Relaxed structures: Zr3Au

One point defect at a time was put into Zr3Au: Zr vacancy; Au-on-Zr antisite. The perfect cell has 32 atoms. Its lattice was held, and the atoms relaxed.

A neutral Zr vacancy in Zr3Au (Pm-3n), 32-atom cell, relaxed in PBEsol (Quantum ESPRESSO):
{"group": "I-4m2", "cell": {"a": 10.895, "c": 10.895}, "sites": [["Au", "8i", 0, 0.2487, 0.6272], ["Au", "8i", 0, 0.2538, 0.1242], ["Zr", "2b", 0, 0, 0.5], ["Zr", "2c", 0, 0.5, 0.25], ["Zr", "2d", 0, 0.5, 0.75], ["Zr", "4e", 0, 0, 0.2155], ["Zr", "4f", 0, 0.5, 0.5014], ["Zr", "16j", 0.1247, 0.2441, 0.3736], ["Zr", "16j", 0.1258, 0.2511, 0.8772]]}

A neutral Au-on-Zr antisite in Zr3Au (Pm-3n), 32-atom cell, relaxed in PBEsol (Quantum ESPRESSO):
{"group": "I-4m2", "cell": {"a": 10.895, "c": 10.895}, "sites": [["Au", "2a", 0, 0, 0], ["Au", "8i", 0, 0.2504, 0.6266], ["Au", "8i", 0, 0.2537, 0.1279], ["Zr", "2b", 0, 0, 0.5], ["Zr", "2c", 0, 0.5, 0.25], ["Zr", "2d", 0, 0.5, 0.75], ["Zr", "4e", 0, 0, 0.2463], ["Zr", "4f", 0, 0.5, 0.5021], ["Zr", "16j", 0.1249, 0.2464, 0.8766], ["Zr", "16j", 0.1256, 0.2475, 0.3765]]}
